Computed properties of Ta5VPdAu (Pmm2)

This crystal was modelled from Ta5VPt2 (P-4m2) by replacing Pt by Au, then making a 1 + 1 superlattice of Au and Pd (100) planes.

Method
We optimised the atoms and lattice with plane-wave r2SCAN in VASP, keeping the symmetry. For comparison we relaxed it with PBEsol (VASP) and the machine-learned potential PET-OMat-S.

Computing times, on virtual CPUs of a shared Intel Xeon server
Method | k-points | One run
r2SCAN (VASP) | 8×8×8 | not given
r2SCAN (GPAW) | 8×8×8 | 14 min on 8 CPUs
PBEsol (VASP) | 8×8×8 | not given
rMS-RPBEl (VASP) | 8×8×8 | not given
PET-OMat-S | n/a | under 1 s on 1 CPU
PBEsol+DMFT (w2dynamics) | 8×8×8 | not given
One run is the wall time to compute the 8-atom cell from scratch, at fixed geometry with those k-points, plus any analysis of its bands, orbitals and charges, which differs between methods. DMFT's k-points and times are for primitive cells, which can have fewer atoms, and one run covers its bands and all the iterations of its loop.

r2SCAN tends to overstate a metal's moments. The spins were started parallel, and another order may lie lower. The k-mesh alone can make changes of about 3% in the density of states, so its trend here is hardly resolved.

Properties
Formation energy (eV/atom): r2SCAN gives −0.109, PBEsol gives −0.104, PET-OMat-S gives −0.072
Spin moment per atom (μB): r2SCAN gives 0.20, PBEsol gives 0.14
Volume per atom (Å³): r2SCAN gives 17.03, PBEsol gives 16.63, PET-OMat-S gives 17.17
Bulk modulus (GPa): PET-OMat-S gives 186

It has no band gap in r2SCAN. Dynamical mean-field theory (PBEsol+DMFT in w2dynamics; U = 5.1 eV and J = 0.7 eV on Pd d; U = 4.9 eV and J = 0.64 eV on V d) describes the paramagnet at 600 K. Such results depend on U and J. The paramagnet is a metal whose quasiparticles are damped, so its mass enhancement is rough. It has a mass enhancement of 1.4 and unscreened d moments of up to 1.0 μB.

Stability
At 0 K, PET-OMat-S finds no imaginary vibration in a supercell of 64 atoms.

Structure
data_Ta5VPdAu
_symmetry_space_group_name_H-M 'Pmm2'
_symmetry_Int_Tables_number 25
_cell_length_a 5.162
_cell_length_b 5.173
_cell_length_c 5.101
_cell_angle_alpha 90
_cell_angle_beta 90
_cell_angle_gamma 90
loop_
_atom_site_label
_atom_site_fract_x
_atom_site_fract_y
_atom_site_fract_z
V1 0 0 0.4996
Ta1 0 0 0.9962
Ta2 0.2496 0.5 0.2507
Ta3 0.5 0.2523 0.7509
Pd1 0 0.5 0.7431
Au1 0.5 0 0.2578